Computed properties of Zn2SiGePAs3 (P1)

This crystal was derived from Zn2Si2PAs3 (C2) by replacing 50% of the Si by Ge in an ordered pattern.

Method
We optimised the atoms and lattice with plane-wave r2SCAN in our DFT code. We then ran the hybrid HSE06 (our DFT code) and PBEsol+SOC (GPAW) on the result. For comparison we relaxed it with PBEsol (our DFT code).

Computing times, on virtual CPUs of a shared AMD EPYC server
Method | k-points | One run
r2SCAN (our DFT code) | 5×5×5 | 2.1 min on 1 CPU
PBEsol (our DFT code) | 5×5×5 | 68 s on 1 CPU
PBEsol+SOC (GPAW) | 5×5×5 | not given
mBJ (VASP) | 5×5×5 | not given
TASK (GPAW) | 5×5×5 | not given
HSE06 (our DFT code) | 3×3×3 | 67 s on 1 CPU
One run is the wall time to compute the 8-atom cell from scratch, at fixed geometry with those k-points, plus any analysis of its bands, orbitals and charges, which differs between methods.

The formation energy's elemental references include orthorhombic P.

Structure
The crystal is triclinic, P1 (No. 1), with a = 5.572 Å, b = 5.591 Å, c = 6.730 Å, α = 114.5°, β = 114.2°, γ = 90.1°. Its sites are Ge (0.379, 0.610, 0.247); Si (0.621, 0.362, 0.754); P (0.503, 0.251, 0.995); Zn (0.862, 0.120, 0.241), (0.138, 0.878, 0.757); As (0.992, 0.730, 0.995), (0.257, 0.486, 0.505), (0.747, 0.999, 0.505). Zn has 3 As at 2.44 to 2.46 and 1 P at 2.36 to 2.37 Å; Si has 3 As at 2.36 to 2.37 and 1 P at 2.27 Å; Ge has 3 As at 2.43 to 2.44 and 1 P at 2.35 Å.

Properties
Property | Method and value
Band gap (eV) | r2SCAN gives 1.13, HSE06 gives 1.58, PBEsol gives 0.76, PBEsol+SOC gives 0.72
Formation energy (eV/atom) | r2SCAN gives −0.276, PBEsol gives −0.176
Volume per atom (Å³) | r2SCAN gives 21.30, PBEsol gives 21.12
Mean static permittivity | r2SCAN gives 13.2
Bulk modulus (GPa) | PBEsol gives 75
Harmonic-mean hole mass (m_e) | r2SCAN gives 0.20, PBEsol gives 0.16, PBEsol+SOC gives 0.14

In r2SCAN the gap is indirect.

Stability
At 0 K, r2SCAN finds no imaginary vibration at the zone centre.